Relaxed structures: InGa3Se3S

Biaxial strain was applied to InGa3Se3S in the (0001) plane. Positive strain is tensile. Indices refer to the conventional cell of the ordered crystal (P3m1). The atoms and the rest of the lattice relaxed, so that the only stress is the imposed one.

InGa3Se3S (P3m1), -2.4% biaxial strain in the (0001) plane, relaxed in PBE+D3(BJ):
{"group": "P3m1", "cell": {"a": 3.703, "c": 16.236}, "sites": [["Ga", "1a", 0, 0, 0.6738], ["Ga", "1a", 0, 0, 0.8241], ["Ga", "1c", "2/3", "1/3", 0.169], ["In", "1c", "2/3", "1/3", 0.3303], ["S", "1a", 0, 0, 0.4099], ["Se", "1a", 0, 0, 0.0945], ["Se", "1c", "2/3", "1/3", 0.5996], ["Se", "1c", "2/3", "1/3", 0.8988]]}

InGa3Se3S (P3m1), -1.2% biaxial strain in the (0001) plane, relaxed in PBE+D3(BJ):
{"group": "P3m1", "cell": {"a": 3.748, "c": 16.14}, "sites": [["Ga", "1a", 0, 0, 0.6732], ["Ga", "1a", 0, 0, 0.8246], ["Ga", "1c", "2/3", "1/3", 0.1686], ["In", "1c", "2/3", "1/3", 0.331], ["S", "1a", 0, 0, 0.4094], ["Se", "1a", 0, 0, 0.0948], ["Se", "1c", "2/3", "1/3", 0.6], ["Se", "1c", "2/3", "1/3", 0.8984]]}

InGa3Se3S (P3m1), +1.2% biaxial strain in the (0001) plane, relaxed in PBE+D3(BJ):
{"group": "P3m1", "cell": {"a": 3.839, "c": 15.931}, "sites": [["Ga", "1a", 0, 0, 0.672], ["Ga", "1a", 0, 0, 0.8256], ["Ga", "1c", "2/3", "1/3", 0.1677], ["In", "1c", "2/3", "1/3", 0.3325], ["S", "1a", 0, 0, 0.4085], ["Se", "1a", 0, 0, 0.0955], ["Se", "1c", "2/3", "1/3", 0.6005], ["Se", "1c", "2/3", "1/3", 0.8977]]}

InGa3Se3S (P3m1), +2.4% biaxial strain in the (0001) plane, relaxed in PBE+D3(BJ):
{"group": "P3m1", "cell": {"a": 3.885, "c": 15.819}, "sites": [["Ga", "1a", 0, 0, 0.6713], ["Ga", "1a", 0, 0, 0.8262], ["Ga", "1c", "2/3", "1/3", 0.1672], ["In", "1c", "2/3", "1/3", 0.3334], ["S", "1a", 0, 0, 0.4081], ["Se", "1a", 0, 0, 0.0957], ["Se", "1c", "2/3", "1/3", 0.6006], ["Se", "1c", "2/3", "1/3", 0.8974]]}

InGa3Se3S (P3m1), +2.4% biaxial strain in the (0001) plane, other dimensions held, relaxed in PBE+D3(BJ):
{"group": "P3m1", "cell": {"a": 3.885, "c": 16.037}, "sites": [["Ga", "1a", 0, 0, 0.6722], ["Ga", "1a", 0, 0, 0.8253], ["Ga", "1c", "2/3", "1/3", 0.1681], ["In", "1c", "2/3", "1/3", 0.3325], ["S", "1a", 0, 0, 0.4064], ["Se", "1a", 0, 0, 0.0974], ["Se", "1c", "2/3", "1/3", 0.6022], ["Se", "1c", "2/3", "1/3", 0.8958]]}
